Orthorhombic Y2CrB6C4 from first principles

The starting structure is that of Y2NiB10 (Pbam), with Ni replaced by Cr, and the B on one of its sites replaced by C.

VASP relaxed the atoms and the lattice in PBE, with PBE PAW potentials (B, C, Cr_pv, Y_sv), a 520 eV cutoff, Gaussian smearing of 0.1 eV and 5×2×7 k-points along the computed cell's own vectors. The spins are collinear and spin–orbit coupling is left out, so no moment has an orbital part. An atom's moment is the part within a sphere round it, so the atoms' moments needn't add up to the cell's.

Computing times, on virtual CPUs of a shared Intel Xeon server
Method | k-points | Work | Runs | Total CPU time
PBE (VASP) | 5×2×7 | 1 cell of 26 atoms, relaxed | 5 | 2 h
A total includes any relaxation, mostly from another method's geometry, and further runs for band edges, spin states, other properties or references, whose cells and meshes can differ.

The PBE formation energy is against the pure elements, each relaxed by the same method, and has no fitted corrections. In a test on known compounds, such values lay typically 0.05 eV per atom from measured enthalpies, and over 0.18 in one case of ten. It doesn't show whether the crystal is stable against other compounds.

Net spin moment of the 26-atom cell: PBE gives 0.00 μB
Formation energy: PBE gives −0.015 eV/atom
Volume: PBE gives 9.30 Å³ per atom

In PBE the state given has no atom with a moment of 0.1 μB or more, and no gap or one of under 0.1 eV. Its spins started with sizes of 3 μB on Cr. The crystal was first relaxed from a start with parallel spins, and one other pattern of signs was then tried at that geometry. That ended with much the same moments as the first. An order that wasn't tried may lie lower. The relaxation kept the symmetry of the atoms and their starting spins. Any distortions of under 0.02 Å were then averaged out.

The crystal is orthorhombic (Pbam). Its 26-atom cell in extended XYZ format, in Å:
26
Lattice="5.6936 0 0 0 11.321 0 0 0 3.7531" pbc="T T T"
B 2.131 0.453 0
B 3.563 10.868 0
B 0.716 6.113 0
B 4.978 5.208 0
B 2.09 2.245 0
B 3.604 9.076 0
B 0.757 7.906 0
B 4.936 3.415 0
B 0.301 2.117 0
B 5.392 9.204 0
B 2.545 7.777 0
B 3.148 3.544 0
C 1.236 1.315 1.137
C 4.457 10.006 2.616
C 4.457 10.006 1.137
C 1.61 6.975 2.616
C 1.236 1.315 2.616
C 4.083 4.346 1.137
C 4.083 4.346 2.616
C 1.61 6.975 1.137
Cr 0 0 0
Cr 2.847 5.66 0
Y 1.189 4.207 1.877
Y 4.504 7.114 1.877
Y 1.658 9.868 1.877
Y 4.036 1.453 1.877

Spin moments in μB, in the same order of atoms:
PBE: 0.00 0.00 0.00 0.00 0.00 0.00 0.00 0.00 0.00 0.00 0.00 0.00 0.00 0.00 0.00 0.00 0.00 0.00 0.00 0.00 0.00 0.00 0.00 0.00 0.00 0.00